Relaxed structures: AgInSe2

A uniaxial stress strained AgInSe2 along [110]. Positive strain is tensile. The atoms and the rest of the lattice relaxed, so that the only stress is the imposed one.

AgInSe2 (I-42d), relaxed in GAM (VASP):
{"group": "I-42d", "cell": {"a": 6.373, "c": 12.189}, "sites": [["Ag", "4a", 0, 0, 0], ["In", "4b", 0, 0, 0.5], ["Se", "8d", 0.2351, 0.75, 0.625]]}

AgInSe2 (I-42d), relaxed in r2SCAN+D4 (our DFT code):
{"group": "I-42d", "cell": {"a": 6.128, "c": 11.823}, "sites": [["Ag", "4a", 0, 0, 0], ["In", "4b", 0, 0, 0.5], ["Se", "8d", 0.2438, 0.75, 0.625]]}

AgInSe2 (I-42d), -1.5% uniaxial strain along [110], relaxed in HSE06 (our DFT code):
{"group": "Fdd2", "cell": {"a": 8.594, "b": 8.719, "c": 12.022}, "sites": [["Ag", "8a", 0, 0, 0.0011], ["In", "8a", 0, 0, 0.5006], ["Se", "16b", 0.0043, 0.2453, 0.6242]]}

AgInSe2 (I-42d), -1.5% uniaxial strain along [110], relaxed in PBEsol (our DFT code):
{"group": "Fdd2", "cell": {"a": 8.445, "b": 8.573, "c": 12.012}, "sites": [["Ag", "8a", 0, 0, 0.0013], ["In", "8a", 0, 0, 0.5004], ["Se", "16b", 0.0008, 0.2499, 0.1241]]}

AgInSe2 (I-42d), -1.5% uniaxial strain along [110], relaxed in r2SCAN (our DFT code):
{"group": "Fdd2", "cell": {"a": 8.568, "b": 8.697, "c": 12.009}, "sites": [["Ag", "8a", 0, 0, 0.0018], ["In", "8a", 0, 0, 0.5001], ["Se", "16b", 0.0025, 0.2463, 0.6241]]}

AgInSe2 (I-42d), -1.5% uniaxial strain along [110], relaxed in GAM (VASP):
{"group": "Fdd2", "cell": {"a": 8.877, "b": 9.014, "c": 12.307}, "sites": [["Ag", "8a", 0, 0, 0.0013], ["In", "8a", 0, 0, 0.5001], ["Se", "16b", 0.0065, 0.2424, 0.6243]]}

AgInSe2 (I-42d), -1.5% uniaxial strain along [110], relaxed in r2SCAN+D4 (our DFT code):
{"group": "Fdd2", "cell": {"a": 8.537, "b": 8.663, "c": 11.964}, "sites": [["Ag", "8a", 0, 0, 0.0016], ["In", "8a", 0, 0, 0.5002], ["Se", "16b", 0.0023, 0.2467, 0.6241]]}

AgInSe2 (I-42d), -3% uniaxial strain along [110], relaxed in HSE06 (our DFT code):
{"group": "Fdd2", "cell": {"a": 8.463, "b": 8.722, "c": 12.142}, "sites": [["Ag", "8a", 0, 0, 0.003], ["In", "8a", 0, 0, 0.5005], ["Se", "16b", 0.0032, 0.2448, 0.6233]]}

AgInSe2 (I-42d), -3% uniaxial strain along [110], relaxed in PBEsol (our DFT code):
{"group": "Fdd2", "cell": {"a": 8.317, "b": 8.574, "c": 12.145}, "sites": [["Ag", "8a", 0, 0, 0.003], ["In", "8a", 0, 0, 0.5005], ["Se", "16b", 0.0016, 0.2503, 0.1232]]}

AgInSe2 (I-42d), -3% uniaxial strain along [110], relaxed in r2SCAN (our DFT code):
{"group": "Fdd2", "cell": {"a": 8.438, "b": 8.697, "c": 12.141}, "sites": [["Ag", "8a", 0, 0, 0.0037], ["In", "8a", 0, 0, 0.5001], ["Se", "16b", 0.0015, 0.246, 0.6231]]}

AgInSe2 (I-42d), -3% uniaxial strain along [110], relaxed in GAM (VASP):
{"group": "Fdd2", "cell": {"a": 8.742, "b": 9.012, "c": 12.43}, "sites": [["Ag", "8a", 0, 0, 0.0024], ["In", "8a", 0, 0, 0.5005], ["Se", "16b", 0.0057, 0.2424, 0.6235]]}

AgInSe2 (I-42d), -3% uniaxial strain along [110], relaxed in r2SCAN+D4 (our DFT code):
{"group": "Fdd2", "cell": {"a": 8.407, "b": 8.665, "c": 12.095}, "sites": [["Ag", "8a", 0, 0, 0.0039], ["In", "8a", 0, 0, 0.4999], ["Se", "16b", 0.0011, 0.2461, 0.6231]]}

AgInSe2 (I-42d), -4.5% uniaxial strain along [110], relaxed in HSE06 (our DFT code):
{"group": "Fdd2", "cell": {"a": 8.332, "b": 8.724, "c": 12.262}, "sites": [["Ag", "8a", 0, 0, 0.005], ["In", "8a", 0, 0, 0.5004], ["Se", "16b", 0.002, 0.2444, 0.6223]]}

AgInSe2 (I-42d), -4.5% uniaxial strain along [110], relaxed in PBEsol (our DFT code):
{"group": "Fdd2", "cell": {"a": 8.188, "b": 8.574, "c": 12.275}, "sites": [["Ag", "8a", 0, 0, 0.0049], ["In", "8a", 0, 0, 0.5005], ["Se", "16b", 0.0027, 0.2506, 0.1223]]}

AgInSe2 (I-42d), -4.5% uniaxial strain along [110], relaxed in r2SCAN (our DFT code):
{"group": "Fdd2", "cell": {"a": 8.308, "b": 8.699, "c": 12.268}, "sites": [["Ag", "8a", 0, 0, 0.006], ["In", "8a", 0, 0, 0.4998], ["Se", "16b", 0.0002, 0.2454, 0.6221]]}

AgInSe2 (I-42d), -4.5% uniaxial strain along [110], relaxed in GAM (VASP):
{"group": "Fdd2", "cell": {"a": 8.607, "b": 9.012, "c": 12.55}, "sites": [["Ag", "8a", 0, 0, 0.0041], ["In", "8a", 0, 0, 0.5005], ["Se", "16b", 0.0046, 0.2421, 0.6227]]}

AgInSe2 (I-42d), -4.5% uniaxial strain along [110], relaxed in r2SCAN+D4 (our DFT code):
{"group": "Fdd2", "cell": {"a": 8.277, "b": 8.668, "c": 12.221}, "sites": [["Ag", "8a", 0, 0, 0.0063], ["In", "8a", 0, 0, 0.4996], ["Se", "16b", 0.0003, 0.2545, 0.1221]]}

AgInSe2 (I-42d), -4.5% uniaxial strain along [110], relaxed in LDA (CP2K):
{"group": "Fdd2", "cell": {"a": 8.12, "b": 8.505, "c": 12.205}, "sites": [["Ag", "8a", 0, 0, 0.0047], ["In", "8a", 0, 0, 0.5007], ["Se", "16b", 0.0032, 0.2499, 0.1223]]}

AgInSe2 (I-42d), -4.5% uniaxial strain along [110], other dimensions held, relaxed in HSE06 (our DFT code):
{"group": "Fdd2", "cell": {"a": 8.332, "b": 8.724, "c": 11.889}, "sites": [["Ag", "8a", 0, 0, 0.0054], ["In", "8a", 0, 0, 0.5005], ["Se", "16b", 0.0014, 0.2451, 0.6221]]}

AgInSe2 (I-42d), -4.5% uniaxial strain along [110], other dimensions held, relaxed in PBEsol (our DFT code):
{"group": "Fdd2", "cell": {"a": 8.188, "b": 8.574, "c": 11.878}, "sites": [["Ag", "8a", 0, 0, 0.0057], ["In", "8a", 0, 0, 0.5002], ["Se", "16b", 0.0033, 0.2507, 0.122]]}

AgInSe2 (I-42d), -4.5% uniaxial strain along [110], other dimensions held, relaxed in r2SCAN (our DFT code):
{"group": "Fdd2", "cell": {"a": 8.308, "b": 8.699, "c": 11.874}, "sites": [["Ag", "8a", 0, 0, 0.0066], ["In", "8a", 0, 0, 0.4997], ["Se", "16b", 0.0005, 0.2542, 0.1219]]}

AgInSe2 (I-42d), -4.5% uniaxial strain along [110], other dimensions held, relaxed in GAM (VASP):
{"group": "Fdd2", "cell": {"a": 8.607, "b": 9.013, "c": 12.189}, "sites": [["Ag", "8a", 0, 0, 0.0046], ["In", "8a", 0, 0, 0.5005], ["Se", "16b", 0.0042, 0.2426, 0.6225]]}

AgInSe2 (I-42d), -4.5% uniaxial strain along [110], other dimensions held, relaxed in r2SCAN+D4 (our DFT code):
{"group": "Fdd2", "cell": {"a": 8.277, "b": 8.667, "c": 11.822}, "sites": [["Ag", "8a", 0, 0, 0.007], ["In", "8a", 0, 0, 0.4994], ["Se", "16b", 0.001, 0.2542, 0.1218]]}
